Crystal record: Li4Tl3GaSe8 (R3m)

This crystal was built from LiInSe2 (R3m; itself made from CdS by substitution) by replacing 25% of the In by Ga in an ordered pattern, then replacing In by Tl.

How was it computed?
Structure relaxed by PBE in the program VASP. Relaxed separately: the machine-learned potential PET-OMAD-S.

Computing times, on virtual CPUs of a shared server
Method | k-points | One run
PBE (VASP) | 4×4×4 | 3.3 min on 6 CPUs
r2SCAN+D4 (VASP) | 4×4×4 | 4.9 min on 12 CPUs
PET-OMAD-S | n/a | under 1 s on 1 CPU
One run is the wall time to compute the 16-atom cell from scratch, at fixed geometry with those k-points, plus any analysis of its bands, orbitals and charges, which differs between methods.

Where are the atoms?
{"space_group": "R3m (No. 160, hexagonal axes)", "abc_angstrom": [8.478, 8.478, 20.883], "angles": [90, 90, 120], "sites": [["Li", "9b", 0.3249, 0.1625, 0.1545], ["Li", "3a", 0, 0, 0.4897], ["Se", "9b", 0.5006, 0.0011, 0.1366], ["Se", "3a", 0, 0, 0.1164], ["Se", "9b", 0.3522, 0.1761, 0.2863], ["Se", "3a", 0, 0, 0.6172], ["Ga", "3a", 0, 0, 0.0046], ["Tl", "9b", 0.5008, 0.0015, 0.0133]]}

Li has 4 Se at 2.49 to 2.76 Å; Tl has 4 Se at 2.57 to 2.82 Å; Ga has 4 Se at 2.33 to 2.55 Å.

What does the calculation predict?
Property | Method and value
Formation energy (eV/atom) | PBE gives −0.639, PET-OMAD-S gives −0.605
Volume per atom (Å³) | PBE gives 27.08, PET-OMAD-S gives 25.51
Bulk modulus (GPa) | PET-OMAD-S gives 30

It has no band gap in PBE.

What is known of its stability?
At 0 K, PET-OMAD-S finds no imaginary vibration at the zone centre.